Computed properties of YPdZnAl (F-43m)

YPdZnAl was modelled from ScPdZnAl (F-43m; itself made from ScAg2In by substitution) by replacing Sc by Y.

Structure relaxed by PBE in the program VASP. Relaxed separately: the machine-learned potential MACE-MPA-0.

Computing times, on virtual CPUs of a shared server
Method | k-points | One run
PBE (VASP) | 10×10×10 | not given
r2SCAN (GPAW) | 10×10×10 | 3.1 min on 2 CPUs
MACE-MPA-0 | n/a | under 1 s on 1 CPU
One run is the wall time to compute the 4-atom cell from scratch, at fixed geometry with those k-points, plus any analysis of its bands, orbitals and charges, which differs between methods.

The density of states is a broadened average over interpolated bands, and can be 20% or more from the value at the Fermi level itself. The Fermi velocity is from interpolated bands, which at times puts it 10 to 20% too low.

data_YPdZnAl
_symmetry_space_group_name_H-M 'F-43m'
_symmetry_Int_Tables_number 216
_cell_length_a 6.64
_cell_length_b 6.64
_cell_length_c 6.64
_cell_angle_alpha 90
_cell_angle_beta 90
_cell_angle_gamma 90
loop_
_atom_site_label
_atom_site_fract_x
_atom_site_fract_y
_atom_site_fract_z
Al1 0 0 0
Y1 0 0 0.5
Zn1 0.25 0.25 0.25
Pd1 0.25 0.25 0.75

At 0 K, PBE finds no imaginary vibration at the zone centre, though MACE-MPA-0 finds it unstable, with imaginary vibration in a supercell of 32 atoms (down to 41i cm⁻¹).

Formation energy (eV/atom): PBE gives −0.614, MACE-MPA-0 gives −0.615
Volume per atom (Å³): PBE gives 18.29, MACE-MPA-0 gives 18.42
Bulk modulus (GPa): PBE gives 93, MACE-MPA-0 gives 92
Density of states at E_F (states/eV per atom): PBE gives 0.42
Shear modulus (GPa): PBE gives 14, MACE-MPA-0 gives 8
Debye temperature from elasticity (K): PBE gives 189, MACE-MPA-0 gives 139
Highest phonon at Γ (cm⁻¹): PBE gives 208, MACE-MPA-0 gives 209
Mean Fermi velocity (10⁵ m/s): PBE gives 6.0

It has no band gap in PBE.